Relaxed structures: Sr3Sn2O7

In Sr3Sn2O7, one Sn atom in 8 was replaced by Mn or Ag. All runs used one cell of 48 atoms, in which the atoms and the lattice relaxed.

Mn substituting for Sn in Sr3Sn2O7 (Cmcm), 1 in 8, spin-polarized, relaxed in HSE06:
48
Lattice="0.0017 5.7403 5.678 -0.0017 -5.7403 5.678 10.2085 -2.8672 0" pbc="T T T"
Sr 6.357 -1.493 1.419
Sn 2.005 -1.435 1.419
O 3.996 -1.067 1.419
O 2.294 -2.875 2.847
O 8.505 -2.872 2.846
O 8.041 -0.001 2.833
O 1.679 0.006 2.853
O 0.014 -3.955 4.166
O 6.173 -1.727 4.241
O 4.013 1.163 4.186
O 4.011 -4.578 4.331
Sn 2.011 -4.294 4.264
Sr 6.395 -4.235 4.261
Sr 0.043 -1.422 4.332
Sr 3.776 -1.37 4.311
Sn 8.194 -1.43 4.262
Sn 2.013 1.446 4.253
Sr 6.397 1.505 4.256
O 0.016 1.786 4.351
O 1.678 -5.734 5.664
O 8.039 -5.741 5.684
O 8.463 -2.866 5.68
O 2.136 -2.8 5.74
O 1.848 -0.064 5.741
O 7.91 -0.003 5.677
O 2.296 2.866 5.67
O 8.507 2.868 5.671
Sr 3.798 -4.294 7.097
Sn 8.216 -4.302 7.097
Sr 0.019 -4.236 7.097
O 6.197 -4.015 7.097
O 0.071 -1.684 7.097
Mn 2.016 -1.451 7.097
Sr 6.378 -1.501 7.097
O 3.899 -1.264 7.097
Sr 0.049 1.334 7.097
Sr 3.772 1.3 7.097
Sn 8.213 1.427 7.097
O 6.174 1.74 7.097
O 0.012 3.865 7.097
O 8.463 -2.866 8.515
O 2.136 -2.8 8.455
O 1.848 -0.064 8.453
O 7.91 -0.003 8.518
Sr 0.043 -1.422 9.863
Sr 3.776 -1.37 9.884
Sn 8.194 -1.43 9.933
O 6.173 -1.727 9.954

Mn substituting for Sn in Sr3Sn2O7 (Cmcm), 1 in 8, spin-polarized, relaxed in PBEsol:
48
Lattice="0.0024 5.7558 5.672 -0.0024 -5.7558 5.672 10.1655 -2.8738 0" pbc="T T T"
Sr 6.322 -1.498 1.418
Sn 2.002 -1.438 1.418
O 3.993 -1.029 1.418
O 2.342 -2.882 2.843
O 8.509 -2.88 2.845
O 7.969 -0.002 2.828
O 1.631 0.008 2.851
O 0.012 -3.917 4.142
O 6.128 -1.761 4.234
O 4.014 1.138 4.168
Sn 2.01 1.452 4.248
Sr 6.368 1.515 4.249
O 4.012 -4.618 4.34
Sn 2.008 -4.304 4.26
Sr 6.365 -4.241 4.259
Sr 0.048 -1.417 4.337
Sr 3.76 -1.367 4.316
Sn 8.153 -1.433 4.259
O 0.014 1.839 4.366
O 7.967 -5.758 5.68
O 1.629 -5.748 5.657
O 8.461 -2.875 5.673
O 2.148 -2.802 5.733
O 1.829 -0.067 5.737
O 7.822 -0.003 5.672
O 2.344 2.873 5.665
O 8.511 2.876 5.663
Sr 0.015 -4.251 7.09
Sr 3.781 -4.3 7.09
Sn 8.175 -4.313 7.09
O 6.153 -3.998 7.09
O 0.077 -1.722 7.09
Mn 2.013 -1.457 7.09
Sr 6.34 -1.509 7.09
O 3.898 -1.254 7.09
Sr 0.056 1.32 7.09
Sr 3.76 1.289 7.09
Sn 8.176 1.43 7.09
O 6.132 1.777 7.09
O 0.014 3.821 7.09
O 2.148 -2.802 8.447
O 1.829 -0.067 8.443
O 8.461 -2.875 8.507
O 7.822 -0.003 8.508
Sr 0.048 -1.417 9.843
O 6.128 -1.761 9.946
Sr 3.76 -1.367 9.864
Sn 8.153 -1.433 9.921

Mn substituting for Sn in Sr3Sn2O7 (Cmcm), 1 in 8, spin-polarized, relaxed in r2SCAN:
48
Lattice="0.0014 5.7455 5.6832 -0.0014 -5.7455 5.6832 10.2367 -2.8703 0" pbc="T T T"
Sr 6.378 -1.487 1.421
Sn 2.01 -1.436 1.421
O 4.011 -1.08 1.421
O 2.291 -2.877 2.849
O 8.527 -2.875 2.849
O 8.08 -0.001 2.835
O 1.688 0.006 2.855
O 0.013 -3.968 4.164
O 6.187 -1.713 4.241
O 4.028 1.178 4.189
O 4.027 -4.568 4.336
Sn 2.016 -4.3 4.267
Sr 6.415 -4.244 4.266
Sr 0.042 -1.426 4.333
Sr 3.785 -1.377 4.315
Sn 8.218 -1.432 4.266
Sn 2.017 1.445 4.258
Sr 6.417 1.501 4.259
O 0.015 1.777 4.36
O 1.686 -5.739 5.67
O 8.078 -5.746 5.69
O 8.475 -2.87 5.684
O 2.126 -2.806 5.742
O 1.859 -0.062 5.744
O 7.942 -0.003 5.682
O 2.292 2.868 5.676
O 8.529 2.871 5.676
Sr 3.803 -4.292 7.104
Sn 8.239 -4.305 7.104
Sr 0.02 -4.234 7.104
O 6.209 -4.038 7.104
O 0.071 -1.67 7.104
Mn 2.019 -1.452 7.104
Sr 6.395 -1.499 7.104
O 3.918 -1.281 7.104
Sr 0.048 1.336 7.104
Sr 3.783 1.304 7.104
Sn 8.238 1.428 7.104
O 6.189 1.729 7.104
O 0.012 3.874 7.104
O 8.475 -2.87 8.523
O 2.126 -2.806 8.466
O 1.859 -0.062 8.464
O 7.942 -0.003 8.526
Sr 0.042 -1.426 9.875
Sr 3.785 -1.377 9.893
Sn 8.218 -1.432 9.942
O 6.187 -1.713 9.967

Mn substituting for Sn in Sr3Sn2O7 (Cmcm), 1 in 8, spin-polarized, relaxed in r2SCAN+rVV10:
48
Lattice="0.0013 5.7272 5.663 -0.0013 -5.7272 5.663 10.2093 -2.8613 0" pbc="T T T"
Sr 6.362 -1.477 1.416
Sn 2.005 -1.431 1.416
O 4.004 -1.077 1.416
O 2.284 -2.868 2.838
O 8.509 -2.865 2.838
O 1.68 0.006 2.844
O 8.066 -0.001 2.825
O 0.013 -3.958 4.144
O 6.167 -1.704 4.223
O 4.021 1.177 4.172
Sn 2.012 1.44 4.243
Sr 6.4 1.494 4.242
O 4.02 -4.55 4.322
Sn 2.011 -4.287 4.251
Sr 6.398 -4.233 4.252
Sr 0.041 -1.423 4.315
Sr 3.775 -1.375 4.299
Sn 8.196 -1.428 4.251
O 0.014 1.769 4.351
O 1.679 -5.721 5.65
O 8.065 -5.728 5.67
O 8.449 -2.862 5.664
O 2.114 -2.798 5.721
O 1.857 -0.063 5.723
O 7.922 -0.002 5.661
O 2.285 2.859 5.656
O 8.51 2.862 5.656
Sr 3.791 -4.275 7.079
Sn 8.217 -4.291 7.079
Sr 0.019 -4.218 7.079
O 6.188 -4.033 7.079
O 0.073 -1.657 7.079
Sr 6.376 -1.493 7.079
Mn 2.012 -1.447 7.079
O 3.912 -1.284 7.079
Sr 0.048 1.332 7.079
Sr 3.775 1.301 7.079
Sn 8.216 1.425 7.079
O 6.169 1.724 7.079
O 0.012 3.86 7.079
O 2.114 -2.798 8.436
O 1.857 -0.063 8.435
O 8.449 -2.862 8.493
O 7.922 -0.002 8.496
Sr 0.041 -1.423 9.843
O 6.167 -1.704 9.935
Sr 3.775 -1.375 9.858
Sn 8.196 -1.428 9.907

Ag substituting for Sn in Sr3Sn2O7 (Cmcm), 1 in 8, spin-polarized, relaxed in HSE06:
48
Lattice="-0.005 5.8121 5.7244 0.005 -5.8121 5.7244 10.1902 -2.9148 0" pbc="T T T"
Sr 6.378 -1.552 1.431
Sn 2.014 -1.457 1.431
O 4.02 -1.13 1.431
Sr 0.017 1.42 1.431
O 2.244 -2.899 2.864
O 8.456 -2.915 2.865
O 1.725 -0.002 2.863
O 7.923 0.003 2.857
O 4.022 -4.702 4.242
O -0.002 1.859 4.249
Sn 2.017 -4.352 4.293
Sr 6.386 -4.286 4.277
O 0.003 -3.953 4.338
O 6.173 -1.784 4.314
Sr 0.025 -1.427 4.328
Sr 3.783 -1.379 4.32
Sn 8.18 -1.45 4.291
O 4.017 1.111 4.345
Sn 2.012 1.46 4.294
Sr 6.381 1.526 4.31
O 1.73 -5.814 5.724
O 7.928 -5.809 5.729
O 2.354 -2.935 5.711
O 8.495 -2.911 5.729
O 1.665 0.03 5.713
O 7.929 -0.015 5.727
O 2.239 2.914 5.723
O 8.451 2.897 5.722
Sr 3.807 -4.426 7.155
Sn 8.174 -4.363 7.155
O 6.178 -4.003 7.155
O 0.029 -1.901 7.155
Ag 1.996 -1.47 7.155
Sr 6.384 -1.522 7.155
O 3.951 -1.135 7.155
O 10.185 1.059 7.155
Sr 0.021 1.426 7.155
Sr 3.757 1.366 7.155
Sn 8.18 1.433 7.155
O 6.162 1.746 7.155
O 2.354 -2.935 8.6
O 8.495 -2.911 8.582
O 1.665 0.03 8.598
O 7.929 -0.015 8.584
O 6.173 -1.784 9.997
Sr 0.025 -1.427 9.983
Sr 3.783 -1.379 9.991
Sn 8.18 -1.45 10.02

Ag substituting for Sn in Sr3Sn2O7 (Cmcm), 1 in 8, spin-polarized, relaxed in PBEsol:
48
Lattice="-0.0045 5.8321 5.7158 0.0045 -5.8321 5.7158 10.1577 -2.9241 0" pbc="T T T"
Sr 6.351 -1.558 1.429
Sn 2.015 -1.464 1.429
O 4.022 -1.1 1.429
Sr 0.015 1.411 1.429
O 2.289 -2.906 2.861
O 8.465 -2.927 2.862
O 1.682 -0.005 2.861
O 7.863 0.003 2.852
O 4.026 -4.74 4.244
O 10.159 -6.845 4.321
Sn 2.015 -4.364 4.287
Sr 6.365 -4.294 4.272
O 6.136 -1.815 4.294
Sn 8.147 -1.454 4.285
Sr 0.024 -1.419 4.32
Sr 3.774 -1.379 4.321
O 10.155 -1.013 4.253
O 4.022 1.092 4.33
Sn 2.01 1.468 4.286
Sr 6.36 1.538 4.301
O 1.686 -5.837 5.713
O 7.868 -5.829 5.722
O 2.394 -2.95 5.704
O 8.491 -2.92 5.718
O 1.63 0.035 5.707
O 7.85 -0.015 5.718
O 2.284 2.926 5.712
O 8.46 2.905 5.711
Sr 3.803 -4.445 7.145
Sn 8.147 -4.376 7.145
O 6.146 -3.996 7.145
O 0.026 -1.953 7.145
Ag 1.994 -1.476 7.145
Sr 6.348 -1.531 7.145
O 3.969 -1.116 7.145
O 10.153 1.009 7.145
Sr 0.016 1.419 7.145
Sr 3.749 1.362 7.145
Sn 8.147 1.437 7.145
O 6.125 1.786 7.145
O 2.394 -2.95 8.585
O 8.491 -2.92 8.571
O 1.63 0.035 8.583
O 7.85 -0.015 8.572
O 6.136 -1.815 9.995
Sn 8.147 -1.454 10.004
Sr 0.024 -1.419 9.969
Sr 3.774 -1.379 9.969

Ag substituting for Sn in Sr3Sn2O7 (Cmcm), 1 in 8, spin-polarized, relaxed in r2SCAN:
48
Lattice="-0.0049 5.8219 5.7289 0.0049 -5.8219 5.7289 10.2223 -2.9194 0" pbc="T T T"
Sr 6.4 -1.55 1.432
Sn 2.021 -1.46 1.432
O 4.036 -1.144 1.432
Sr 0.02 1.422 1.432
O 2.24 -2.903 2.866
O 8.478 -2.92 2.867
O 1.736 -0.004 2.866
O 7.96 0.003 2.86
O 4.038 -4.696 4.246
O 10.224 -6.888 4.34
Sn 2.021 -4.36 4.296
Sr 6.41 -4.296 4.28
O 6.189 -1.772 4.314
Sn 8.207 -1.453 4.295
Sr 0.024 -1.434 4.33
Sr 3.792 -1.385 4.328
O 10.219 -1.066 4.254
O 4.033 1.126 4.348
Sn 2.016 1.462 4.298
Sr 6.405 1.526 4.313
O 1.741 -5.826 5.727
O 7.964 -5.819 5.734
O 2.352 -2.946 5.711
O 8.514 -2.915 5.733
O 1.666 0.036 5.714
O 7.967 -0.014 5.731
O 2.235 2.919 5.727
O 8.473 2.902 5.726
Sr 3.816 -4.429 7.161
Sn 8.2 -4.369 7.161
O 6.195 -4.024 7.161
O 0.018 -1.905 7.161
Ag 2.002 -1.47 7.161
Sr 6.405 -1.519 7.161
O 3.988 -1.144 7.161
Sr 0.018 1.436 7.161
Sr 3.768 1.37 7.161
Sn 8.208 1.437 7.161
O 6.179 1.736 7.161
O -0.004 3.991 7.161
O 2.352 -2.946 8.611
O 8.514 -2.915 8.59
O 1.666 0.036 8.608
O 7.967 -0.014 8.592
O 6.189 -1.772 10.009
Sn 8.207 -1.453 10.028
Sr 0.024 -1.434 9.992
Sr 3.792 -1.385 9.994

Ag substituting for Sn in Sr3Sn2O7 (Cmcm), 1 in 8, spin-polarized, relaxed in r2SCAN+rVV10:
48
Lattice="-0.0048 5.8037 5.7064 0.0048 -5.8037 5.7064 10.1928 -2.9102 0" pbc="T T T"
Sn 2.016 -1.454 1.427
Sr 6.382 -1.543 1.427
O 4.028 -1.142 1.427
Sr 0.021 1.422 1.427
O 7.943 0.003 2.848
O 2.232 -2.894 2.855
O 8.456 -2.911 2.856
O 1.728 -0.004 2.855
O 4.03 -4.678 4.233
O 10.19 -1.064 4.239
O 10.195 -6.868 4.32
Sn 2.015 -4.347 4.279
Sr 6.392 -4.285 4.265
O 6.167 -1.764 4.295
Sr 0.025 -1.433 4.312
Sr 3.78 -1.383 4.311
Sn 8.183 -1.45 4.278
O 4.026 1.126 4.326
Sn 2.01 1.457 4.28
Sr 6.387 1.519 4.294
O 1.733 -5.808 5.704
O 7.947 -5.8 5.712
O 2.336 -2.935 5.691
O 8.49 -2.906 5.71
O 1.664 0.034 5.694
O 7.947 -0.014 5.708
O 2.228 2.909 5.704
O 8.451 2.893 5.704
Sr 3.805 -4.413 7.133
Sn 8.177 -4.353 7.133
O 6.173 -4.014 7.133
O 0.02 -1.894 7.133
Ag 1.997 -1.464 7.133
Sr 6.384 -1.511 7.133
O 3.98 -1.146 7.133
Sr 0.017 1.434 7.133
Sr 3.757 1.367 7.133
Sn 8.184 1.433 7.133
O 6.157 1.728 7.133
O -0.003 3.977 7.133
O 2.336 -2.935 8.575
O 8.49 -2.906 8.556
O 1.664 0.034 8.572
O 7.947 -0.014 8.558
O 6.167 -1.764 9.971
Sr 0.025 -1.433 9.954
Sr 3.78 -1.383 9.955
Sn 8.183 -1.45 9.988
